Hexagonal LaCo3NiB from first principles

The starting structure is that of NdFeCo3B (P6/mmm), with Fe replaced by Ni, and Nd replaced by La.

VASP relaxed the atoms and the lattice in PBE, with PBE PAW potentials (B, Co, Ni_pv, La), a 520 eV cutoff, Gaussian smearing of 0.1 eV and 6×6×4 k-points along the computed cell's own vectors. The spins are collinear and spin–orbit coupling is left out, so no moment has an orbital part. An atom's moment is the part within a sphere round it, so the atoms' moments needn't add up to the cell's. In a test, such moments on V to Ni lay typically 0.2 to 0.4 μB from measured ordered moments. In a test, a search of spin orders like the one below ended with antiparallel spins for three in four known antiferromagnets, and with parallel ones for seven in eight ferromagnets.

Computing times, on virtual CPUs of a shared server
Method | k-points | Work | Runs | Total CPU time
PBE (VASP) | 6×6×4 | 1 cell of 12 atoms, relaxed | 6 | 14 h
A total includes any relaxation, mostly from another method's geometry, and further runs for band edges, spin states, other properties or references, whose cells and meshes can differ.

The PBE formation energy is against the pure elements, each relaxed by the same method, and has no fitted corrections. In a test on known compounds, such values lay typically 0.05 eV per atom from measured enthalpies, and over 0.18 in one case of ten. It doesn't show whether the crystal is stable against other compounds.

The crystal is hexagonal (P6/mmm). Its 12-atom cell in POSCAR format:
LaCo3NiB
1.0
5.1044 0 0
-2.5522 4.4205 0
0 0 6.8865
B Co Ni La
2 6 2 2
Direct
0.3333 0.6667 0.5
0.6667 0.3333 0.5
0.5 0 0.7078
0 0.5 0.7078
0.5 0.5 0.7078
0.5 0 0.2922
0 0.5 0.2922
0.5 0.5 0.2922
0.3333 0.6667 0
0.6667 0.3333 0
0 0 0
0 0 0.5

Spin moments in μB, in the same order of atoms:
PBE: −0.04 −0.04 0.65 0.65 0.65 0.65 0.65 0.65 0.46 0.46 −0.09 −0.12

Net spin moment of the 12-atom cell: PBE gives 4.24 μB
Formation energy: PBE gives −0.247 eV/atom
Volume: PBE gives 12.95 Å³ per atom

In PBE the state given has parallel spins, and no gap or one of under 0.1 eV. Its spins started with sizes of 2.5 μB on Co and 1.5 μB on Ni. The crystal was first relaxed from a start with parallel spins, and two other patterns of signs were then tried at that geometry. The first state is the one given. The nearest other had antiparallel spins that cancel, and lay within 1 meV per atom of Co or Ni of it, above or below. So small a difference leaves the true order open. The relaxation kept the symmetry of the atoms and their starting spins. Any distortions of under 0.02 Å were then averaged out.